Trigonal Au2Sn3 from first principles

The starting structure is a calculated one from the Alexandria database (agm005217560).

How was it computed?
We optimised the atoms and lattice with plane-wave r2SCAN in our DFT code, keeping the symmetry. For comparison we relaxed it with PBEsol (our DFT code) and the machine-learned potential PET-OMat-S.

Computing times, on virtual CPUs of a shared AMD EPYC server
Method | k-points | One run
r2SCAN (our DFT code) | 6×6×6 | 66 s on 1 CPU
r2SCAN (VASP) | 6×6×6 | not given
PBEsol (our DFT code) | 6×6×6 | 46 s on 1 CPU
TM (VASP) | 6×6×6 | not given
r2SCAN+D3(BJ) (VASP) | 6×6×6 | not given
HISS (our DFT code) | 6×6×6 | 96 s on 12 CPUs
HSE06 (our DFT code) | 6×6×6 | 50 s on 12 CPUs
PET-OMat-S | n/a | under 1 s on 1 CPU
One run is the wall time to compute the 10-atom cell from scratch, at fixed geometry with those k-points, plus any analysis of its bands, orbitals and charges, which differs between methods.

The density of states is a broadened average over interpolated bands, and can be 20% or more from the value at the Fermi level itself.

What does the calculation predict?
Property | r2SCAN | PBEsol | PET-OMat-S
Formation energy (eV/atom) | −0.058 | −0.139 | −0.129
Volume per atom (Å³) | 25.00 | 24.50 | 25.90
Bulk modulus (GPa) | n/a | 74 | 59
Density of states at E_F (states/eV per atom) | 0.41 | 0.43 | n/a
Highest phonon at Γ (cm⁻¹) | n/a | 173 | 156

It has no band gap in r2SCAN. It has none in HISS or HSE06 either.

What is known of its stability?
At 0 K, PET-OMat-S finds no imaginary vibration in a supercell of 80 atoms.

Where are the atoms?
data_Au2Sn3
_symmetry_space_group_name_H-M 'R-3c'
_symmetry_Int_Tables_number 167
_cell_length_a 7.3
_cell_length_b 7.3
_cell_length_c 16.252
_cell_angle_alpha 90
_cell_angle_beta 90
_cell_angle_gamma 120
loop_
_atom_site_label
_atom_site_fract_x
_atom_site_fract_y
_atom_site_fract_z
Sn1 0 0.3316 0.25
Au1 0 0 0.1567